Relaxed structures: Mo3Cu4Al4

One point defect at a time was put into Mo3Cu4Al4: Al vacancy (site 1 of 4); Cu vacancy (site 1 of 4); Al-on-Mo antisite (site 3 of 3). The perfect cell has 33 atoms. Its lattice was held, and the atoms relaxed.

Mo3Cu4Al4 (Cm), relaxed in r2SCAN:
{"group": "Cm", "cell": {"a": 9.075, "b": 3.628, "c": 9.692, "beta": 106.57}, "sites": [["Al", "2a", 0.2232, 0.5, 0.093], ["Al", "2a", 0.2598, 0, 0.9086], ["Al", "2a", 0.3135, 0.5, 0.7199], ["Al", "2a", 0.4775, 0, 0.194], ["Cu", "2a", 0.0297, 0.5, 0.8079], ["Cu", "2a", 0.1571, 0.5, 0.452], ["Cu", "2a", 0.2006, 0, 0.2784], ["Cu", "2a", 0.3446, 0, 0.5441], ["Mo", "2a", 0.0728, 0, 0.6206], ["Mo", "2a", 0.4306, 0.5, 0.3793], ["Mo", "2a", 0.4905, 0.5, 0.0024]]}

Mo3Cu4Al4 (Cm), relaxed in PBEsol:
{"group": "Cm", "cell": {"a": 9.038, "b": 3.609, "c": 9.676, "beta": 106.54}, "sites": [["Al", "2a", 0.2232, 0.5, 0.0933], ["Al", "2a", 0.2589, 0, 0.9078], ["Al", "2a", 0.3147, 0.5, 0.7194], ["Al", "2a", 0.4778, 0, 0.1946], ["Cu", "2a", 0.0294, 0.5, 0.8079], ["Cu", "2a", 0.157, 0.5, 0.4519], ["Cu", "2a", 0.1997, 0, 0.2789], ["Cu", "2a", 0.3455, 0, 0.5439], ["Mo", "2a", 0.0735, 0, 0.6208], ["Mo", "2a", 0.43, 0.5, 0.3791], ["Mo", "2a", 0.4903, 0.5, 0.0024]]}

Mo3Cu4Al4 (Cm), relaxed in r2SCAN+D3(BJ):
{"group": "Cm", "cell": {"a": 9.014, "b": 3.609, "c": 9.624, "beta": 106.45}, "sites": [["Al", "2a", 0.2237, 0.5, 0.0933], ["Al", "2a", 0.2598, 0, 0.9083], ["Al", "2a", 0.3136, 0.5, 0.72], ["Al", "2a", 0.4768, 0, 0.1937], ["Cu", "2a", 0.0302, 0.5, 0.8082], ["Cu", "2a", 0.1569, 0.5, 0.4519], ["Cu", "2a", 0.2001, 0, 0.2783], ["Cu", "2a", 0.345, 0, 0.5442], ["Mo", "2a", 0.0734, 0, 0.6213], ["Mo", "2a", 0.4299, 0.5, 0.3785], ["Mo", "2a", 0.4908, 0.5, 0.0023]]}

A neutral Al vacancy (site 1 of 4) in Mo3Cu4Al4 (Cm), 33-atom cell, relaxed in r2SCAN:
32
Lattice="4.5325 -5.4419 -0.211 -4.5325 -5.4419 0.211 2.3287 0 -9.4079" pbc="T T T"
Al -0.22 -7.343 -8.457
Al -0.22 -3.541 -8.457
Cu 1.728 -9.08 -7.579
Cu 1.432 -5.442 -7.638
Cu 1.728 -1.803 -7.579
Al 3.357 -7.103 -6.926
Al 3.357 -3.781 -6.926
Al -1.141 -5.442 -6.631
Mo 5.335 -5.442 -5.995
Mo 0.753 -7.343 -5.8
Mo 0.753 -3.541 -5.8
Cu 2.7 -9.05 -5.199
Cu 2.61 -5.442 -5.207
Cu 2.7 -1.834 -5.199
Cu -0.399 -9.103 -4.188
Cu -0.335 -5.442 -4.207
Cu -0.399 -1.781 -4.188
Mo 1.501 -7.27 -3.607
Mo 1.501 -3.614 -3.607
Mo -2.99 -5.442 -3.409
Cu 3.361 -5.442 -2.75
Cu -1.193 -7.293 -2.517
Cu -1.193 -3.591 -2.517
Al 0.642 -9.07 -1.842
Al 0.62 -5.442 -1.833
Al 0.642 -1.813 -1.842
Al 2.712 -7.063 -0.854
Al 2.712 -3.821 -0.854
Al -1.793 -5.442 -0.764
Mo 0.073 -7.282 -0.038
Mo 0.073 -3.602 -0.038
Mo -4.307 -5.442 0.186

A neutral Al vacancy (site 1 of 4) in Mo3Cu4Al4 (Cm), 33-atom cell, relaxed in PBEsol:
32
Lattice="4.5138 -5.4136 -0.2109 -4.5138 -5.4136 0.2109 2.3195 0 -9.3943" pbc="T T T"
Al -0.218 -7.302 -8.437
Al -0.218 -3.525 -8.437
Cu 1.713 -9.037 -7.569
Cu 1.425 -5.414 -7.623
Cu 1.713 -1.79 -7.569
Al 3.345 -7.055 -6.927
Al 3.345 -3.773 -6.927
Al -1.138 -5.414 -6.62
Mo 5.316 -5.414 -5.991
Mo 0.75 -7.309 -5.795
Mo 0.75 -3.518 -5.795
Cu 2.688 -9.002 -5.193
Cu 2.593 -5.414 -5.199
Cu 2.688 -1.825 -5.193
Cu -0.394 -9.058 -4.183
Cu -0.328 -5.414 -4.204
Cu -0.394 -1.77 -4.183
Mo 1.504 -7.235 -3.599
Mo 1.504 -3.593 -3.599
Mo -2.969 -5.414 -3.398
Cu 3.353 -5.414 -2.749
Cu -1.177 -7.254 -2.521
Cu -1.177 -3.573 -2.521
Al 0.633 -9.023 -1.844
Al 0.616 -5.414 -1.837
Al 0.633 -1.805 -1.844
Al 2.694 -7.008 -0.83
Al -1.79 -5.414 -0.771
Al 2.694 -3.819 -0.83
Mo 0.065 -7.242 -0.038
Mo 0.065 -3.585 -0.038
Mo -4.285 -5.414 0.19

A neutral Cu vacancy (site 1 of 4) in Mo3Cu4Al4 (Cm), 33-atom cell, relaxed in r2SCAN:
32
Lattice="4.5325 -5.4419 -0.211 -4.5325 -5.4419 0.211 2.3287 0 -9.4079" pbc="T T T"
Mo -2.095 -5.442 -9.194
Al 4.301 -5.442 -8.661
Al -0.224 -7.247 -8.432
Al -0.224 -3.637 -8.432
Cu 1.588 -9.005 -7.581
Cu 1.588 -1.878 -7.581
Al 3.341 -7.227 -6.865
Al 3.341 -3.657 -6.865
Al -1.214 -5.442 -6.625
Mo 5.304 -5.442 -6.048
Mo 0.772 -7.172 -5.794
Mo 0.772 -3.712 -5.794
Cu 2.648 -9.057 -5.187
Cu 2.723 -5.442 -5.175
Cu 2.648 -1.827 -5.187
Cu -0.347 -9.046 -4.203
Cu -0.409 -5.442 -4.163
Cu -0.347 -1.838 -4.203
Mo 1.519 -7.231 -3.608
Mo 1.519 -3.653 -3.608
Mo -3.033 -5.442 -3.398
Cu 3.394 -5.442 -2.736
Cu -1.176 -7.261 -2.54
Cu -1.176 -3.623 -2.54
Al 0.67 -9.061 -1.828
Al 0.667 -5.442 -1.817
Al 0.67 -1.823 -1.828
Al 2.736 -7.255 -0.987
Al 2.736 -3.629 -0.987
Al -1.792 -5.442 -0.793
Mo 0.108 -7.261 -0.035
Mo 0.108 -3.623 -0.035

A neutral Cu vacancy (site 1 of 4) in Mo3Cu4Al4 (Cm), 33-atom cell, relaxed in PBEsol:
32
Lattice="4.5138 -5.4136 -0.2109 -4.5138 -5.4136 0.2109 2.3195 0 -9.3943" pbc="T T T"
Mo -2.084 -5.414 -9.181
Al 4.29 -5.414 -8.644
Al -0.213 -7.206 -8.409
Al -0.213 -3.621 -8.409
Cu 1.586 -8.962 -7.568
Cu 1.586 -1.865 -7.568
Al 3.307 -7.174 -6.853
Al 3.307 -3.653 -6.853
Al -1.214 -5.414 -6.613
Mo 5.278 -5.414 -6.041
Mo 0.759 -7.141 -5.785
Mo 0.759 -3.686 -5.785
Cu 2.628 -9.008 -5.179
Cu 2.702 -5.414 -5.162
Cu 2.628 -1.819 -5.179
Cu -0.345 -9 -4.196
Cu -0.406 -5.414 -4.158
Cu -0.345 -1.827 -4.196
Mo 1.519 -7.192 -3.598
Mo 1.519 -3.635 -3.598
Mo -3.014 -5.414 -3.392
Cu 3.392 -5.414 -2.738
Cu -1.162 -7.223 -2.543
Cu -1.162 -3.604 -2.543
Al 0.667 -9.014 -1.831
Al 0.663 -5.414 -1.822
Al 0.667 -1.813 -1.831
Al 2.727 -7.218 -0.989
Al 2.727 -3.609 -0.989
Al -1.783 -5.414 -0.793
Mo 0.11 -7.223 -0.035
Mo 0.11 -3.604 -0.035

A neutral Al-on-Mo antisite (site 3 of 3) in Mo3Cu4Al4 (Cm), 33-atom cell, relaxed in r2SCAN:
33
Lattice="4.5325 -5.4419 -0.211 -4.5325 -5.4419 0.211 2.3287 0 -9.4079" pbc="T T T"
Al 4.272 -5.442 -8.634
Al -0.259 -7.298 -8.428
Al -0.259 -3.586 -8.428
Cu 1.665 -9.004 -7.588
Cu 1.531 -5.442 -7.6
Cu 1.665 -1.88 -7.588
Al 3.381 -7.196 -6.851
Al 3.381 -3.688 -6.851
Al -1.199 -5.442 -6.65
Mo 5.296 -5.442 -6.196
Mo 0.752 -7.204 -5.789
Mo 0.752 -3.68 -5.789
Cu 2.585 -9.045 -5.171
Cu 2.724 -5.442 -5.176
Cu 2.585 -1.838 -5.171
Cu -0.267 -9.077 -4.199
Cu -0.486 -5.442 -4.19
Cu -0.267 -1.807 -4.199
Mo 1.518 -7.136 -3.57
Mo 1.518 -3.748 -3.57
Al -2.904 -5.442 -3.35
Cu 3.549 -5.442 -2.79
Cu -1.2 -7.29 -2.542
Cu -1.2 -3.594 -2.542
Al 0.707 -9.021 -1.822
Al 0.578 -5.442 -1.815
Al 0.707 -1.863 -1.822
Al 2.726 -7.228 -1.012
Al 2.726 -3.656 -1.012
Al -1.83 -5.442 -0.717
Mo 0.06 -7.244 -0.027
Mo 0.06 -3.64 -0.027
Mo -4.469 -5.442 0.207

A neutral Al-on-Mo antisite (site 3 of 3) in Mo3Cu4Al4 (Cm), 33-atom cell, relaxed in PBEsol:
33
Lattice="4.5138 -5.4136 -0.2109 -4.5138 -5.4136 0.2109 2.3195 0 -9.3943" pbc="T T T"
Al 4.256 -5.414 -8.617
Al -0.253 -7.255 -8.41
Al -0.253 -3.572 -8.41
Cu 1.648 -8.964 -7.575
Cu 1.546 -5.414 -7.585
Cu 1.648 -1.863 -7.575
Al 3.357 -7.173 -6.837
Al 3.357 -3.654 -6.837
Al -1.208 -5.414 -6.628
Mo 5.258 -5.414 -6.181
Mo 0.753 -7.165 -5.785
Mo 0.753 -3.662 -5.785
Cu 2.574 -8.997 -5.165
Cu 2.71 -5.414 -5.167
Cu 2.574 -1.83 -5.165
Cu -0.269 -9.026 -4.193
Cu -0.467 -5.414 -4.188
Cu -0.269 -1.801 -4.193
Mo 1.516 -7.091 -3.562
Mo 1.516 -3.736 -3.562
Al -2.872 -5.414 -3.364
Cu 3.538 -5.414 -2.786
Cu -1.187 -7.255 -2.542
Cu -1.187 -3.572 -2.542
Al 0.702 -8.975 -1.828
Al 0.568 -5.414 -1.815
Al 0.702 -1.852 -1.828
Al 2.714 -7.191 -1.011
Al 2.714 -3.636 -1.011
Al -1.826 -5.414 -0.717
Mo 0.059 -7.208 -0.024
Mo 0.059 -3.619 -0.024
Mo -4.453 -5.414 0.208

A neutral Al-on-Mo antisite (site 3 of 3) in Mo3Cu4Al4 (Cm), 33-atom cell, relaxed in r2SCAN+D3(BJ):
33
Lattice="4.5024 -5.4137 -0.205 -4.5024 -5.4137 0.205 2.3036 0 -9.3446" pbc="T T T"
Al 4.233 -5.414 -8.571
Al -0.265 -7.256 -8.372
Al -0.265 -3.571 -8.372
Cu 1.529 -5.414 -7.551
Cu 1.635 -8.96 -7.54
Cu 1.635 -1.867 -7.54
Al 3.349 -7.17 -6.804
Al 3.349 -3.657 -6.804
Al -1.203 -5.414 -6.608
Mo 5.247 -5.414 -6.145
Mo 0.735 -7.162 -5.757
Mo 0.735 -3.665 -5.757
Cu 2.554 -9 -5.132
Cu 2.7 -5.414 -5.144
Cu 2.554 -1.827 -5.132
Cu -0.266 -9.028 -4.172
Cu -0.488 -5.414 -4.159
Cu -0.266 -1.799 -4.172
Mo 1.511 -7.098 -3.539
Mo 1.511 -3.73 -3.539
Al -2.887 -5.414 -3.323
Cu 3.53 -5.414 -2.77
Cu -1.191 -7.25 -2.527
Cu -1.191 -3.577 -2.527
Al 0.708 -8.975 -1.811
Al 0.58 -5.414 -1.801
Al 0.708 -1.852 -1.811
Al 2.707 -7.19 -1.004
Al 2.707 -3.638 -1.004
Al -1.819 -5.414 -0.718
Mo 0.06 -7.208 -0.028
Mo 0.06 -3.62 -0.028
Mo -4.44 -5.414 0.199
